Crystal record: CaAl2TiO6 (I-42m)

CaAl2TiO6 was modelled from SrAl2TiO6 (I-42m; itself made from LaAlO3 by substitution) by replacing Sr by Ca.

Method
Structure relaxed by PBE in the program ABINIT. Relaxed separately: local-orbital PBEsol+U (SIESTA; U = 2.5 eV on Ti 3d), the machine-learned potential SevenNet-l3i5 and RPBE (VASP).

Computing times, on virtual CPUs of a shared server
Method | k-points | One run
PBE (ABINIT) | 7×7×7 | 1.9 min on 16 CPUs
RPBE (VASP) | 7×7×7 | not given
PBEsol+U (SIESTA) | 7×7×7 | not given
SevenNet-l3i5 | n/a | under 1 s on 1 CPU
One run is the wall time to compute the 10-atom cell from scratch, at fixed geometry with those k-points, plus any analysis of its bands, orbitals and charges, which differs between methods.

A machine-learned potential finds that this structure, once disturbed, distorts and gains at least 108 meV per atom.

Structure
The crystal is tetragonal (I-42m). Its primitive cell in POSCAR format:
CaAl2TiO6
1.0
-2.5898 2.5898 3.6309
2.5898 -2.5898 3.6309
2.5898 2.5898 -3.6309
O Al Ti Ca
6 2 1 1
Direct
0.6142 0.6142 0.6569
0.9573 0.9573 0.3431
0.0427 0.3858 0
0.3858 0.0427 0
0.5 0 0.5
0 0.5 0.5
0.75 0.25 0.5
0.25 0.75 0.5
0 0 0
0.5 0.5 0

Ti has 4 O at 2.00 Å.

Stability
At 0 K, SevenNet-l3i5 finds it unstable, with imaginary vibration at the zone centre (down to 287i cm⁻¹).

Properties
Property | PBE | PBEsol+U | SevenNet-l3i5 | RPBE
Band gap (eV) | 1.38 | 1.59 | n/a | 1.32
Formation energy (eV/atom) | −2.811 | n/a | −2.835 | −2.635
Volume per atom (Å³) | 9.74 | 9.56 | 9.74 | 10.08
Harmonic-mean electron mass (m_e) | n/a | n/a | n/a | 1.420
Harmonic-mean hole mass (m_e) | n/a | n/a | n/a | 1.08

In PBE the gap is indirect; the valence edge is mainly O p; the conduction edge is mainly Ti d. mBJ in the program VASP has no result, as it failed a test of convergence.